Relaxed structures: NiAu

Films of NiAu with (001) faces were cut to different thicknesses. Each has the bulk's composition, and bare surfaces. The in-plane lattice was held at the bulk's, and all atoms relaxed.

NiAu (P4/nmm), spin-polarized, relaxed in PBEsol (VASP):
{"group": "P4/nmm", "origin": 2, "cell": {"a": 2.817, "c": 6.903}, "sites": [["Au", "2c", 0.25, 0.25, 0.3452], ["Ni", "2c", 0.25, 0.25, 0.9064]]}

NiAu (P4/nmm), spin-polarized, relaxed in LDA (our DFT code):
{"group": "P4/nmm", "origin": 2, "cell": {"a": 2.798, "c": 6.802}, "sites": [["Au", "2c", 0.25, 0.25, 0.3444], ["Ni", "2c", 0.25, 0.25, 0.9074]]}

NiAu (P4/nmm), spin-polarized, relaxed in r2SCAN+rVV10 (our DFT code):
{"group": "P4/nmm", "origin": 2, "cell": {"a": 2.81, "c": 7.025}, "sites": [["Au", "2c", 0.25, 0.25, 0.3446], ["Ni", "2c", 0.25, 0.25, 0.9066]]}

The (001) surface of NiAu (P4/nmm), 6.9 Å film, spin-polarized, relaxed in PBEsol (VASP):
4
Lattice="2.8176 0 0 0 2.8176 0 0 0 17.7905" pbc="T T F"
Au 1.409 0 6.518
Ni 0 1.409 8.23
Ni 1.409 0 9.561
Au 0 1.409 11.273

The (001) surface of NiAu (P4/nmm), 6.9 Å film, spin-polarized, relaxed in LDA (our DFT code):
4
Lattice="2.7979 0 0 0 2.7979 0 0 0 17.7905" pbc="T T F"
Au 1.399 0 6.565
Ni 0 1.399 8.248
Ni 1.399 0 9.542
Au 0 1.399 11.225

The (001) surface of NiAu (P4/nmm), 6.9 Å film, spin-polarized, relaxed in r2SCAN+rVV10 (our DFT code):
4
Lattice="2.8106 0 0 0 2.8106 0 0 0 17.7905" pbc="T T F"
Au 1.405 0 6.467
Ni 0 1.405 8.215
Ni 1.405 0 9.576
Au 0 1.405 11.323

The (001) surface of NiAu (P4/nmm), 13.9 Å film, spin-polarized, relaxed in PBEsol (VASP):
8
Lattice="2.8176 0 0 0 2.8176 0 0 0 24.7268" pbc="T T F"
Au 1.409 0 6.547
Ni 0 1.409 8.259
Ni 1.409 0 9.562
Au 0 1.409 11.294
Au 1.409 0 13.433
Ni 0 1.409 15.165
Ni 1.409 0 16.468
Au 0 1.409 18.18

The (001) surface of NiAu (P4/nmm), 13.9 Å film, spin-polarized, relaxed in LDA (our DFT code):
8
Lattice="2.7979 0 0 0 2.7979 0 0 0 24.7268" pbc="T T F"
Au 1.399 0 6.649
Ni 0 1.399 8.332
Ni 1.399 0 9.599
Au 0 1.399 11.305
Au 1.399 0 13.422
Ni 0 1.399 15.127
Ni 1.399 0 16.395
Au 0 1.399 18.078

The (001) surface of NiAu (P4/nmm), 13.9 Å film, spin-polarized, relaxed in r2SCAN+rVV10 (our DFT code) (doubtful):
8
Lattice="2.8106 0 0 0 2.8106 0 0 0 24.7268" pbc="T T F"
Au 1.405 0 6.435
Ni 0 1.405 8.182
Ni 1.405 0 9.512
Au 0 1.405 11.271
Au 1.405 0 13.456
Ni 0 1.405 15.215
Ni 1.405 0 16.545
Au 0 1.405 18.292

The (001) surface of NiAu (P4/nmm), 20.8 Å film, spin-polarized, relaxed in PBEsol (VASP):
12
Lattice="2.8176 0 0 0 2.8176 0 0 0 31.6632" pbc="T T F"
Au 1.409 0 6.559
Ni 0 1.409 8.273
Ni 1.409 0 9.577
Au 0 1.409 11.307
Au 1.409 0 13.446
Ni 0 1.409 15.184
Ni 1.409 0 16.479
Au 0 1.409 18.217
Au 1.409 0 20.356
Ni 0 1.409 22.086
Ni 1.409 0 23.39
Au 0 1.409 25.104

The (001) surface of NiAu (P4/nmm), 20.8 Å film, spin-polarized, relaxed in LDA (our DFT code):
12
Lattice="2.7979 0 0 0 2.7979 0 0 0 31.6632" pbc="T T F"
Au 1.399 0 6.712
Ni 0 1.399 8.397
Ni 1.399 0 9.666
Au 0 1.399 11.371
Au 1.399 0 13.488
Ni 0 1.399 15.201
Ni 1.399 0 16.462
Au 0 1.399 18.175
Au 1.399 0 20.292
Ni 0 1.399 21.997
Ni 1.399 0 23.266
Au 0 1.399 24.951

The (001) surface of NiAu (P4/nmm), 20.8 Å film, spin-polarized, relaxed in r2SCAN+rVV10 (our DFT code) (doubtful):
12
Lattice="2.8106 0 0 0 2.8106 0 0 0 31.6632" pbc="T T F"
Au 1.405 0 6.381
Ni 0 1.405 8.13
Ni 1.405 0 9.463
Au 0 1.405 11.222
Au 1.405 0 13.408
Ni 0 1.405 15.175
Ni 1.405 0 16.488
Au 0 1.405 18.256
Au 1.405 0 20.441
Ni 0 1.405 22.2
Ni 1.405 0 23.533
Au 0 1.405 25.282
